Relaxed structures: SmZn5

In SmZn5, every Sm atom was replaced by Gd or Er. Each began in the structure of SmZn5, and the atoms and the lattice relaxed within its symmetry.

SmZn5 (P6/mmm), spin-polarized, relaxed in PBEsol (VASP):
{"group": "P6/mmm", "cell": {"a": 5.3, "c": 4.192}, "sites": [["Sm", "1a", 0, 0, 0], ["Zn", "2c", "1/3", "2/3", 0], ["Zn", "3g", 0, 0.5, 0.5]]}

SmZn5 (P6/mmm), spin-polarized, relaxed in r2SCAN (VASP):
{"group": "P6/mmm", "cell": {"a": 5.362, "c": 4.205}, "sites": [["Sm", "1a", 0, 0, 0], ["Zn", "2c", "1/3", "2/3", 0], ["Zn", "3g", 0, 0.5, 0.5]]}

GdZn5 (P6/mmm), spin-polarized, relaxed in PBEsol (VASP):
{"group": "P6/mmm", "cell": {"a": 5.248, "c": 4.146}, "sites": [["Gd", "1a", 0, 0, 0], ["Zn", "2c", "1/3", "2/3", 0], ["Zn", "3g", 0, 0.5, 0.5]]}

ErZn5 (P6/mmm), spin-polarized, relaxed in PBEsol (VASP):
{"group": "P6/mmm", "cell": {"a": 5.227, "c": 4.154}, "sites": [["Er", "1a", 0, 0, 0], ["Zn", "2c", "1/3", "2/3", 0], ["Zn", "3g", 0, 0.5, 0.5]]}

ErZn5 (P6/mmm), spin-polarized, relaxed in r2SCAN (VASP):
{"group": "P6/mmm", "cell": {"a": 5.254, "c": 4.15}, "sites": [["Er", "1a", 0, 0, 0], ["Zn", "2c", "1/3", "2/3", 0], ["Zn", "3g", 0, 0.5, 0.5]]}
